Relaxed structures: Te

In pure Te, a fraction x of the Te atoms was replaced by Se. Every composition used one cell of 12 atoms, and the atoms and the lattice relaxed.

Te (P3121), relaxed in PBE+D3(BJ) (Quantum ESPRESSO):
{"group": "P3_121", "cell": {"a": 4.308, "c": 5.957}, "sites": [["Te", "3b", 0, 0.7121, "1/6"]]}

Te (P3121), relaxed in r2SCAN+rVV10 (VASP):
{"group": "P3_121", "cell": {"a": 4.482, "c": 5.947}, "sites": [["Te", "3a", 0, 0.7354, "2/3"]]}

Te2Se (C2), relaxed in r2SCAN+rVV10 (VASP):
{"group": "C2", "cell": {"a": 7.487, "b": 4.463, "c": 5.642, "beta": 91.12}, "sites": [["Se", "2b", 0, 0.7569, 0.5], ["Te", "4c", 0.1346, 0.1215, 0.827]]}

TeSe (P2), relaxed in PBE+D3(BJ) (Quantum ESPRESSO):
{"group": "P2", "cell": {"a": 5.603, "b": 4.131, "c": 7.276, "beta": 90.85}, "sites": [["Se", "1d", 0.5, 0.7715, 0.5], ["Se", "2e", 0.154, 0.8635, 0.8788], ["Te", "1c", 0.5, 0.2753, 0], ["Te", "2e", 0.1755, 0.3631, 0.3588]]}

TeSe (P2), relaxed in LDA (VASP):
{"group": "P2", "cell": {"a": 5.58, "b": 4.087, "c": 7.192, "beta": 90.95}, "sites": [["Se", "1d", 0.5, 0.774, 0.5], ["Se", "2e", 0.1545, 0.8626, 0.8778], ["Te", "1c", 0.5, 0.2744, 0], ["Te", "2e", 0.1754, 0.3632, 0.3583]]}

TeSe (P2), relaxed in r2SCAN+rVV10 (VASP):
{"group": "P2", "cell": {"a": 5.504, "b": 4.357, "c": 7.725, "beta": 91.01}, "sites": [["Se", "1d", 0.5, 0.745, 0.5], ["Se", "2e", 0.1552, 0.8772, 0.8904], ["Te", "1c", 0.5, 0.2522, 0], ["Te", "2e", 0.1729, 0.3742, 0.3702]]}

TeSe11 (C2), relaxed in r2SCAN+rVV10 (VASP):
{"group": "C2", "cell": {"a": 14.989, "b": 8.611, "c": 5.11, "beta": 90.15}, "sites": [["Se", "2b", 0, 0.6205, 0.5], ["Se", "4c", 0.0571, 0.452, 0.1658], ["Se", "4c", 0.0591, 0.9342, 0.1574], ["Se", "4c", 0.1916, 0.1899, 0.8394], ["Se", "4c", 0.1956, 0.69, 0.8246], ["Se", "4c", 0.2484, 0.3599, 0.5057], ["Te", "2b", 0, 0.1275, 0.5]]}

Se (P3121), relaxed in PBE+D3(BJ) (Quantum ESPRESSO):
{"group": "P3_121", "cell": {"a": 4.064, "c": 5.127}, "sites": [["Se", "3a", 0, 0.7524, "2/3"]]}
